Relaxed structures: MgBeSnPbP4

The Mg and Pb atoms of MgBeSnPbP4 were arranged in different patterns on the sites that they share. All patterns used one cell of 16 atoms with 4 of these sites, and the atoms and the lattice relaxed.

MgBeSnPbP4 (I-4), relaxed in r2SCAN (VASP):
{"group": "I-4", "cell": {"a": 5.63, "c": 11.557}, "sites": [["Be", "2d", 0, 0.5, 0.75], ["Mg", "2b", 0, 0, 0.5], ["P", "8g", 0.2178, 0.7335, 0.6376], ["Pb", "2a", 0, 0, 0], ["Sn", "2c", 0, 0.5, 0.25]]}

MgBeSnPbP4 (I-4), relaxed in SG4 (VASP):
{"group": "I-4", "cell": {"a": 5.577, "c": 11.512}, "sites": [["Be", "2d", 0, 0.5, 0.75], ["Mg", "2a", 0, 0, 0], ["P", "8g", 0.215, 0.2687, 0.8615], ["Pb", "2b", 0, 0, 0.5], ["Sn", "2c", 0, 0.5, 0.25]]}

MgBeSnPbP4 (Aem2), relaxed in PBEsol (VASP):
{"group": "Aem2", "cell": {"a": 7.904, "b": 7.929, "c": 11.54}, "sites": [["Be", "4c", 0.2554, 0.25, 0.7501], ["Mg", "4a", 0, 0, 0.4904], ["P", "4c", 0.0394, 0.25, 0.8637], ["P", "4c", 0.485, 0.25, 0.8595], ["P", "8d", 0.2358, 0.0272, 0.6386], ["Pb", "4b", 0.5, 0, 0.0081], ["Sn", "4c", 0.229, 0.25, 0.2509]]}

MgBeSnPbP4 (Aem2), relaxed in SG4 (VASP):
{"group": "Aem2", "cell": {"a": 7.872, "b": 7.896, "c": 11.514}, "sites": [["Be", "4c", 0.2578, 0.25, 0.7501], ["Mg", "4a", 0, 0, 0.4904], ["P", "4c", 0.0423, 0.25, 0.8637], ["P", "4c", 0.4867, 0.25, 0.8591], ["P", "8d", 0.2355, 0.0279, 0.6389], ["Pb", "4b", 0.5, 0, 0.0081], ["Sn", "4c", 0.2268, 0.25, 0.2509]]}

MgBeSnPbP4 (Ama2), relaxed in PBEsol (VASP):
{"group": "Ama2", "cell": {"a": 7.896, "b": 7.895, "c": 11.609}, "sites": [["Be", "4b", 0.25, 0.2629, 0.7511], ["Mg", "4a", 0, 0, 0.011], ["P", "4b", 0.25, 0.0263, 0.6409], ["P", "4b", 0.25, 0.4726, 0.6364], ["P", "8c", 0.0259, 0.2288, 0.8613], ["Pb", "4a", 0, 0, 0.4896], ["Sn", "4b", 0.25, 0.2388, 0.2485]]}

MgBeSnPbP4 (Ama2), relaxed in SG4 (VASP):
{"group": "Ama2", "cell": {"a": 7.866, "b": 7.863, "c": 11.582}, "sites": [["Be", "4b", 0.25, 0.2622, 0.7512], ["Mg", "4a", 0, 0, 0.0114], ["P", "4b", 0.25, 0.0269, 0.6408], ["P", "4b", 0.25, 0.472, 0.6368], ["P", "8c", 0.0263, 0.2279, 0.8611], ["Pb", "4a", 0, 0, 0.4891], ["Sn", "4b", 0.25, 0.2391, 0.2484]]}
